Relaxed structures: Cd4HgSeTe4

Films of Cd4HgSeTe4 with (010) faces were cut to different thicknesses. Each has the bulk's composition, and bare surfaces. Indices refer to the conventional cell of the ordered crystal (Cm). On the hexagonal axes of the simpler crystal in which Se and Te aren't told apart, (010) is of the type {11-20}. The in-plane lattice was held at the bulk's, and all atoms relaxed.

The (010) surface of Cd4HgSeTe4 (Cm), 4.5 Å film, relaxed in HSE06:
20
Lattice="18.8585 -0.0028 0 -1.1181 7.8647 0 0 0 15.2689" pbc="T T F"
Te 4.594 1.858 6.196
Te 15.657 3.264 6.194
Te 7.951 5.014 6.211
Te 0.138 6.493 6.2
Se 12.379 0.198 6.5
Hg 7.077 2.566 7.244
Cd 14.754 0.886 7.332
Cd 18.116 4.058 7.256
Cd 10.425 5.717 7.289
Cd 2.604 7.289 7.25
Cd 14.195 4.818 7.936
Cd 18.675 0.126 8.013
Cd 10.984 1.785 7.98
Cd 3.163 3.357 8.019
Hg 6.518 6.498 8.025
Se 11.82 4.13 8.769
Te 8.51 1.081 9.058
Te 0.697 2.561 9.069
Te 4.035 5.79 9.073
Te 15.098 7.196 9.075

The (010) surface of Cd4HgSeTe4 (Cm), 4.5 Å film, relaxed in PBEsol:
20
Lattice="18.6786 -0.0026 0 -1.1073 7.7816 0 0 0 15.2689" pbc="T T F"
Te 4.548 1.831 6.195
Te 15.505 3.233 6.191
Te 7.888 4.962 6.205
Te 0.133 6.423 6.198
Se 12.264 0.197 6.478
Cd 14.611 0.881 7.344
Hg 7.012 2.54 7.253
Cd 17.936 4.017 7.271
Cd 10.335 5.655 7.3
Cd 2.57 7.21 7.268
Cd 14.057 4.772 7.925
Cd 18.49 0.126 7.998
Cd 10.889 1.765 7.969
Cd 3.124 3.319 8.001
Hg 6.458 6.431 8.016
Se 11.711 4.088 8.791
Te 8.442 1.072 9.064
Te 0.686 2.532 9.071
Te 3.994 5.722 9.073
Te 14.952 7.123 9.078

The (010) surface of Cd4HgSeTe4 (Cm), 4.5 Å film, relaxed in r2SCAN:
20
Lattice="18.8539 -0.0032 0 -1.118 7.8607 0 0 0 15.2689" pbc="T T F"
Te 4.594 1.852 6.189
Te 15.656 3.257 6.188
Te 7.957 5.008 6.193
Te 0.14 6.486 6.195
Se 12.38 0.196 6.499
Cd 14.747 0.89 7.349
Hg 7.076 2.565 7.258
Cd 18.106 4.06 7.27
Cd 10.419 5.716 7.298
Cd 2.598 7.29 7.266
Cd 14.188 4.821 7.92
Cd 18.665 0.129 7.999
Cd 10.978 1.786 7.971
Cd 3.157 3.36 8.003
Hg 6.517 6.495 8.01
Se 11.821 4.126 8.77
Te 8.516 1.078 9.076
Te 0.699 2.556 9.074
Te 4.035 5.783 9.08
Te 15.097 7.187 9.081

The (010) surface of Cd4HgSeTe4 (Cm), 6.8 Å film, relaxed in HSE06:
30
Lattice="18.8585 -0.0028 0 -1.1181 7.8647 0 0 0 17.5379" pbc="T T F"
Te 4.429 1.986 6.261
Te 15.408 3.514 6.262
Te 7.892 5.146 6.257
Te -0.021 6.677 6.259
Se 12.231 0.315 6.511
Hg 7.039 2.592 6.919
Cd 18.041 4.1 6.912
Cd 2.612 7.246 6.929
Cd 14.706 0.933 6.95
Cd 10.506 5.705 7.035
Te 8.495 1.076 8.769
Cd 11.325 1.431 8.769
Te 0.645 2.604 8.769
Cd 3.502 2.966 8.769
Se 11.767 4.159 8.769
Cd 14.457 4.473 8.769
Te 4.097 5.768 8.769
Hg 7.012 6.075 8.769
Te 15.064 7.277 8.769
Cd -0.941 7.636 8.769
Cd 10.506 5.705 10.503
Cd 14.706 0.933 10.588
Hg 7.039 2.592 10.618
Cd 18.041 4.1 10.626
Cd 2.612 7.246 10.609
Se 12.231 0.315 11.027
Te 4.429 1.986 11.277
Te 15.408 3.514 11.276
Te 7.892 5.146 11.281
Te -0.021 6.677 11.279

The (010) surface of Cd4HgSeTe4 (Cm), 6.8 Å film, relaxed in PBEsol:
30
Lattice="18.6786 -0.0026 0 -1.1073 7.7816 0 0 0 17.5379" pbc="T T F"
Te 4.373 1.965 6.274
Te 15.254 3.487 6.274
Te 7.819 5.102 6.261
Te -0.026 6.607 6.271
Se 12.107 0.324 6.512
Cd 14.557 0.937 7.011
Hg 6.963 2.572 6.962
Cd 17.856 4.063 6.972
Cd 2.574 7.174 6.99
Cd 10.396 5.658 7.089
Te 8.436 1.059 8.769
Cd 11.241 1.408 8.769
Te 0.653 2.555 8.769
Cd 3.48 2.913 8.769
Se 11.668 4.101 8.769
Cd 14.333 4.411 8.769
Te 4.079 5.687 8.769
Hg 6.964 6.003 8.769
Te 14.936 7.185 8.769
Cd -0.916 7.531 8.769
Cd 10.396 5.658 10.448
Cd 14.557 0.937 10.526
Cd 2.574 7.174 10.548
Hg 6.963 2.572 10.576
Cd 17.856 4.063 10.565
Se 12.107 0.324 11.026
Te 4.373 1.965 11.264
Te 15.254 3.487 11.264
Te 7.819 5.102 11.277
Te -0.026 6.607 11.267

The (010) surface of Cd4HgSeTe4 (Cm), 6.8 Å film, relaxed in r2SCAN:
30
Lattice="18.8539 -0.0032 0 -1.118 7.8607 0 0 0 17.5379" pbc="T T F"
Te 7.899 5.144 6.235
Te 4.413 1.986 6.257
Te 15.397 3.515 6.256
Te -0.021 6.671 6.253
Se 12.227 0.32 6.51
Hg 7.021 2.596 6.941
Cd 18.021 4.104 6.939
Cd 14.696 0.942 6.98
Cd 2.603 7.246 6.961
Cd 10.5 5.713 7.058
Te 8.502 1.069 8.769
Cd 11.329 1.432 8.769
Te 0.647 2.594 8.769
Cd 3.506 2.964 8.769
Se 11.768 4.151 8.769
Cd 14.459 4.458 8.769
Te 4.118 5.762 8.769
Hg 7.064 6.041 8.769
Te 15.068 7.264 8.769
Cd -0.927 7.617 8.769
Cd 10.5 5.713 10.48
Cd 14.696 0.942 10.558
Hg 7.021 2.596 10.596
Cd 18.021 4.104 10.598
Cd 2.603 7.246 10.577
Se 12.227 0.32 11.028
Te 4.413 1.986 11.281
Te 15.397 3.515 11.282
Te 7.899 5.144 11.303
Te -0.021 6.671 11.285

The (010) surface of Cd4HgSeTe4 (Cm), 9.1 Å film, relaxed in HSE06:
40
Lattice="18.8585 -0.0028 0 -1.1181 7.8647 0 0 0 19.8068" pbc="T T F"
Te 4.497 1.981 6.17
Te 15.431 3.475 6.174
Te 7.938 5.098 6.169
Te -0.04 6.665 6.169
Se 12.231 0.296 6.538
Hg 7.056 2.608 7.044
Cd 18.003 4.137 7.009
Cd 2.53 7.327 7
Cd 14.675 0.972 7.087
Cd 10.445 5.732 7.222
Hg 6.776 6.283 8.395
Cd 3.451 3.062 8.537
Cd 14.378 4.548 8.547
Cd -1.046 7.729 8.561
Cd 11.265 1.511 8.656
Te 0.632 2.649 8.832
Te 3.991 5.841 8.838
Te 8.457 1.14 8.926
Se 11.739 4.192 8.895
Te 15.007 7.306 8.884
Se 12.298 0.259 10.912
Te 15.566 3.374 10.922
Te 7.898 5.072 10.88
Te 4.55 1.909 10.969
Te 0.073 6.582 10.975
Cd -0.486 3.797 11.246
Cd 10.706 5.443 11.15
Cd 14.937 0.615 11.26
Cd 2.892 6.994 11.269
Hg 7.335 2.351 11.412
Cd 11.004 1.8 12.585
Cd 14.116 4.905 12.72
Cd 18.562 0.205 12.798
Cd 3.089 3.395 12.807
Hg 6.497 6.541 12.763
Se 11.672 4.229 13.269
Te 8.497 1.166 13.638
Te 0.519 2.733 13.638
Te 3.938 5.914 13.636
Te 14.872 7.407 13.632

The (010) surface of Cd4HgSeTe4 (Cm), 9.1 Å film, relaxed in PBEsol:
40
Lattice="18.6786 -0.0026 0 -1.1073 7.7816 0 0 0 19.8068" pbc="T T F"
Te 4.444 1.958 6.193
Te 15.283 3.44 6.196
Te 7.871 5.052 6.184
Te -0.047 6.596 6.193
Se 12.107 0.303 6.556
Hg 6.979 2.592 7.091
Cd 17.816 4.105 7.08
Cd 2.485 7.259 7.072
Cd 14.522 0.98 7.164
Cd 10.334 5.685 7.286
Hg 6.723 6.203 8.419
Cd 3.424 3.015 8.551
Cd 14.252 4.493 8.554
Cd -1.03 7.637 8.574
Cd 11.169 1.493 8.677
Te 0.634 2.611 8.856
Se 11.638 4.142 8.917
Te 3.957 5.768 8.861
Te 14.872 7.221 8.911
Te 8.387 1.127 8.952
Se 12.191 0.251 10.89
Te 4.511 1.877 10.946
Te 15.426 3.331 10.896
Te 7.833 5.017 10.855
Te 0.08 6.502 10.951
Cd 10.615 5.384 11.13
Cd -0.476 3.747 11.233
Cd 14.805 0.602 11.252
Cd 2.87 6.906 11.256
Hg 7.277 2.312 11.388
Cd 10.888 1.795 12.521
Cd 13.968 4.871 12.643
Cd 18.37 0.214 12.726
Cd 3.038 3.369 12.735
Hg 6.425 6.483 12.716
Se 11.553 4.194 13.251
Te 8.425 1.161 13.623
Te 0.507 2.705 13.614
Te 3.891 5.849 13.613
Te 14.73 7.331 13.611

The (010) surface of Cd4HgSeTe4 (Cm), 9.1 Å film, relaxed in r2SCAN:
40
Lattice="18.8539 -0.0032 0 -1.118 7.8607 0 0 0 19.8068" pbc="T T F"
Te 7.961 5.07 6.135
Te 4.5 1.979 6.17
Te 15.426 3.468 6.169
Te -0.049 6.662 6.164
Se 12.225 0.294 6.54
Cd 17.983 4.146 7.044
Cd 2.505 7.338 7.033
Cd 14.659 0.983 7.127
Hg 7.053 2.603 7.094
Cd 10.434 5.736 7.256
Hg 6.772 6.316 8.305
Cd 3.463 3.059 8.538
Cd 14.376 4.534 8.542
Cd -1.042 7.72 8.562
Cd 11.262 1.505 8.658
Te 0.641 2.645 8.838
Te 3.997 5.84 8.837
Se 11.74 4.18 8.905
Te 15.006 7.292 8.894
Te 8.461 1.137 8.977
Te 7.902 5.067 10.829
Se 12.299 0.249 10.901
Te 15.565 3.362 10.913
Te 4.556 1.91 10.969
Te 0.082 6.575 10.969
Cd 10.703 5.436 11.148
Cd -0.483 3.79 11.245
Cd 14.935 0.604 11.264
Cd 2.904 6.99 11.269
Hg 7.331 2.386 11.502
Cd 10.993 1.806 12.551
Cd 14.1 4.914 12.68
Hg 6.494 6.533 12.713
Cd 18.542 0.215 12.763
Cd 3.064 3.408 12.774
Se 11.666 4.224 13.266
Te 0.51 2.732 13.643
Te 3.941 5.91 13.636
Te 14.867 7.398 13.638
Te 8.52 1.139 13.672
